Relaxed structures: ZrO2

A uniaxial stress strained ZrO2 along [001]. Positive strain is tensile. The atoms and the rest of the lattice relaxed, so that the only stress is the imposed one.

ZrO2 (Pca21), -1.2% uniaxial strain along [001], relaxed in PBEsol (VASP):
{"group": "Pca2_1", "cell": {"a": 5.272, "b": 5.069, "c": 5.013}, "sites": [["O", "4a", 0.1309, 0.9274, 0.1117], ["O", "4a", 0.2331, 0.4612, 0.4985], ["Zr", "4a", 0.0313, 0.7327, 0.7458]]}

ZrO2 (Pca21), +1.2% uniaxial strain along [001], relaxed in PBEsol (VASP):
{"group": "Pca2_1", "cell": {"a": 5.245, "b": 5.038, "c": 5.134}, "sites": [["O", "4a", 0.1343, 0.9314, 0.1066], ["O", "4a", 0.2318, 0.4618, 0.501], ["Zr", "4a", 0.0314, 0.7327, 0.7484]]}

ZrO2 (Pca21), +2.4% uniaxial strain along [001], relaxed in PBEsol (VASP):
{"group": "Pca2_1", "cell": {"a": 5.234, "b": 5.022, "c": 5.195}, "sites": [["O", "4a", 0.1353, 0.9325, 0.1055], ["O", "4a", 0.2313, 0.4618, 0.5015], ["Zr", "4a", 0.0316, 0.7326, 0.749]]}

ZrO2 (Pca21), +2.4% uniaxial strain along [001], other dimensions held, relaxed in PBEsol (VASP):
{"group": "Pca2_1", "cell": {"a": 5.258, "b": 5.054, "c": 5.195}, "sites": [["O", "4a", 0.1366, 0.9346, 0.1036], ["O", "4a", 0.2289, 0.464, 0.5024], ["Zr", "4a", 0.0312, 0.7334, 0.75]]}
